Relaxed structures: GaAl5P6

In GaAl5P6, every Ga atom was replaced by B or In. Each began in the structure of GaAl5P6, and the atoms and the lattice relaxed within its symmetry.

BAl5P6 (Cm), relaxed in PBE (VASP):
{"group": "Cm", "cell": {"a": 14.033, "b": 3.757, "c": 9.091, "beta": 105.8}, "sites": [["Al", "2a", 0.0514, 0.5, 0.1232], ["Al", "2a", 0.105, 0.5, 0.7139], ["Al", "2a", 0.2253, 0, 0.4411], ["Al", "2a", 0.2816, 0, 0.0592], ["Al", "2a", 0.3902, 0.5, 0.7712], ["B", "2a", 0.4452, 0.5, 0.3954], ["P", "2a", 0.0826, 0, 0.547], ["P", "2a", 0.1525, 0, 0.1789], ["P", "2a", 0.2632, 0.5, 0.8956], ["P", "2a", 0.3335, 0.5, 0.5017], ["P", "2a", 0.4321, 0, 0.2678], ["P", "2a", 0.4873, 0, 0.8551]]}

InAl5P6 (Cm), relaxed in PBE (VASP):
{"group": "Cm", "cell": {"a": 14.612, "b": 3.935, "c": 9.402, "beta": 105.72}, "sites": [["Al", "2a", 0.0585, 0.5, 0.1057], ["Al", "2a", 0.1127, 0.5, 0.7257], ["Al", "2a", 0.2204, 0, 0.4462], ["Al", "2a", 0.2764, 0, 0.053], ["Al", "2a", 0.3882, 0.5, 0.7814], ["In", "2a", 0.4433, 0.5, 0.3888], ["P", "2a", 0.1036, 0, 0.5803], ["P", "2a", 0.1543, 0, 0.1815], ["P", "2a", 0.2634, 0.5, 0.9046], ["P", "2a", 0.3129, 0.5, 0.5215], ["P", "2a", 0.4304, 0, 0.2168], ["P", "2a", 0.486, 0, 0.8445]]}

InAl5P6 (Cm), held on the lattice of GaAl5P6, relaxed in PBE (VASP):
{"group": "Cm", "cell": {"a": 14.431, "b": 3.886, "c": 9.274, "beta": 105.7}, "sites": [["Al", "2a", 0.0589, 0.5, 0.1055], ["Al", "2a", 0.1126, 0.5, 0.7256], ["Al", "2a", 0.2204, 0, 0.4459], ["Al", "2a", 0.2764, 0, 0.0531], ["Al", "2a", 0.3882, 0.5, 0.7819], ["In", "2a", 0.4431, 0.5, 0.3891], ["P", "2a", 0.1037, 0, 0.5804], ["P", "2a", 0.1544, 0, 0.1814], ["P", "2a", 0.2633, 0.5, 0.9047], ["P", "2a", 0.3127, 0.5, 0.5218], ["P", "2a", 0.4307, 0, 0.2165], ["P", "2a", 0.4858, 0, 0.8441]]}
